Relaxed structures: TbNi2Si2

Films of TbNi2Si2 with (100) faces were cut to different thicknesses. Each has the bulk's composition, and bare surfaces. The in-plane lattice was held at the bulk's, and all atoms relaxed.

TbNi2Si2 (I4/mmm), spin-polarized, relaxed in PBEsol:
{"group": "I4/mmm", "cell": {"a": 3.915, "c": 9.436}, "sites": [["Ni", "4d", 0, 0.5, 0.25], ["Si", "4e", 0, 0, 0.3735], ["Tb", "2a", 0, 0, 0]]}

The (100) surface of TbNi2Si2 (I4/mmm), 5.9 Å film, spin-polarized, relaxed in PBEsol:
15
Lattice="9.436 0 0 0 3.9153 0 0 0 16.9157" pbc="T T F"
Si 1.269 1.958 6.4
Si 8.167 1.958 6.4
Tb 4.718 1.958 6.492
Ni 2.278 0 6.684
Ni 7.158 0 6.684
Tb 0 0 8.458
Si 3.555 0 8.458
Si 5.881 0 8.458
Ni 2.341 1.958 8.458
Ni 7.095 1.958 8.458
Ni 2.278 0 10.232
Ni 7.158 0 10.232
Tb 4.718 1.958 10.424
Si 1.269 1.958 10.516
Si 8.167 1.958 10.516
